Orthorhombic RuNiAg5Al from first principles

This crystal was built from RuNiCu5Al (Pmm2; itself made from Cu3Al by substitution) by replacing Cu by Ag.

Structure relaxed by r2SCAN in the program VASP. Also run on that structure: LDA (GPAW). Relaxed separately: PBEsol (VASP) and the machine-learned potential SevenNet-l3i5.

Computing times, on virtual CPUs of a shared Intel Xeon server
Method | k-points | One run
r2SCAN (VASP) | 10×8×9 | not given
PBEsol (VASP) | 10×8×9 | not given
LDA (GPAW) | 10×8×9 | 11 min on 8 CPUs
SevenNet-l3i5 | n/a | under 1 s on 1 CPU
One run is the wall time to compute the 8-atom cell from scratch, at fixed geometry with those k-points, plus any analysis of its bands, orbitals and charges, which differs between methods.

A machine-learned potential finds that this structure, once disturbed, distorts and gains at least 75 meV per atom. r2SCAN tends to overstate a metal's moments. Optical values are for the mean permittivity over polarisations, from direct transitions, broadened by 0.1 eV or more, and lack excitons, local fields and phonons. They have a k-mesh of their own (14×12×14), which can leave them a few per cent off. Free electrons have Gaussian fillings of 0.2 eV here, and an assumed damping of 0.1 eV. In tests on known metals, the reflectance of orange or red light was typically 5 points off, but up to 30 in coloured ones such as copper and gold. In tests on known crystals, the index and extinction at 193 nm were typically 0.1 off, and at times 0.6. The density of states is a broadened average over interpolated bands, and can be 20% or more from the value at the Fermi level itself. The spins were started parallel, and another order may lie lower.

Orthorhombic, Pmm2 (No. 25), with a = 4.523 Å, b = 5.482 Å, c = 5.063 Å
Al 1d (1/2, 1/2, 0.373)
Ni 1a (0, 0, 0.659)
Ag 1c (1/2, 0, 0.356), 2g (0, 0.250, 0.149), 2h (1/2, 0.249, 0.841)
Ru 1b (0, 1/2, 0.630)

At 0 K, SevenNet-l3i5 finds a vibration that is very soft or unstable. In r2SCAN it is unstable against its elements.

Property | r2SCAN | PBEsol | SevenNet-l3i5 | LDA
Formation energy (eV/atom) | 0.201 | 0.180 | 0.171 | n/a
Spin moment per atom (μB) | 0.21 | 0.10 | n/a | 0.07
Volume per atom (Å³) | 15.69 | 15.17 | 16.15 | n/a
Reflectance at 589 nm (%) | 60.5 | 58.7 | n/a | n/a
Refractive index at 589 nm | 2.69 | 2.93 | n/a | n/a
Extinction coefficient at 193 nm | 1.62 | 1.69 | n/a | n/a
Density of states at E_F (states/eV per atom) | 0.48 | 0.74 | n/a | 0.82

It has no band gap in r2SCAN, and the states at the Fermi level are mainly Ru d and Ni d.